Relaxed structures: ZrSnO4

In ZrSnO4, every Sn atom was replaced by Ge or Pb. Each began in the structure of ZrSnO4, and the atoms and the lattice relaxed within its symmetry.

ZrSnO4 (Cmmm), relaxed in vdW-DF-cx (SIESTA):
{"group": "Cmmm", "cell": {"a": 6.835, "b": 6.912, "c": 3.255}, "sites": [["O", "4h", 0.193, 0, 0.5], ["O", "4i", 0, 0.305, 0], ["Sn", "2c", 0, 0.5, 0.5], ["Zr", "2a", 0, 0, 0]]}

ZrPbO4 (Cmmm), relaxed in PBEsol (Quantum ESPRESSO):
{"group": "Cmmm", "cell": {"a": 6.972, "b": 7.012, "c": 3.292}, "sites": [["O", "4h", 0.1866, 0, 0.5], ["O", "4i", 0, 0.2994, 0], ["Pb", "2c", 0, 0.5, 0.5], ["Zr", "2a", 0, 0, 0]]}

ZrPbO4 (Cmmm), relaxed in vdW-DF-cx (SIESTA):
{"group": "Cmmm", "cell": {"a": 7.02, "b": 7.072, "c": 3.344}, "sites": [["O", "4h", 0.1837, 0, 0.5], ["O", "4i", 0, 0.2971, 0], ["Pb", "2c", 0, 0.5, 0.5], ["Zr", "2a", 0, 0, 0]]}

ZrPbO4 (Cmmm), held on the lattice of ZrSnO4, relaxed in r2SCAN (VASP):
{"group": "Cmmm", "cell": {"a": 6.804, "b": 6.872, "c": 3.223}, "sites": [["O", "4h", 0.19, 0, 0.5], ["O", "4i", 0, 0.299, 0], ["Pb", "2c", 0, 0.5, 0.5], ["Zr", "2a", 0, 0, 0]]}

ZrPbO4 (Cmmm), held on the lattice of ZrSnO4, relaxed in PBEsol (Quantum ESPRESSO):
{"group": "Cmmm", "cell": {"a": 6.802, "b": 6.867, "c": 3.212}, "sites": [["O", "4h", 0.1894, 0, 0.5], ["O", "4i", 0, 0.2986, 0], ["Pb", "2c", 0, 0.5, 0.5], ["Zr", "2a", 0, 0, 0]]}

ZrPbO4 (Cmmm), held on the lattice of ZrSnO4, relaxed in vdW-DF-cx (SIESTA):
{"group": "Cmmm", "cell": {"a": 6.835, "b": 6.912, "c": 3.255}, "sites": [["O", "4h", 0.1869, 0, 0.5], ["O", "4i", 0, 0.2967, 0], ["Pb", "2c", 0, 0.5, 0.5], ["Zr", "2a", 0, 0, 0]]}
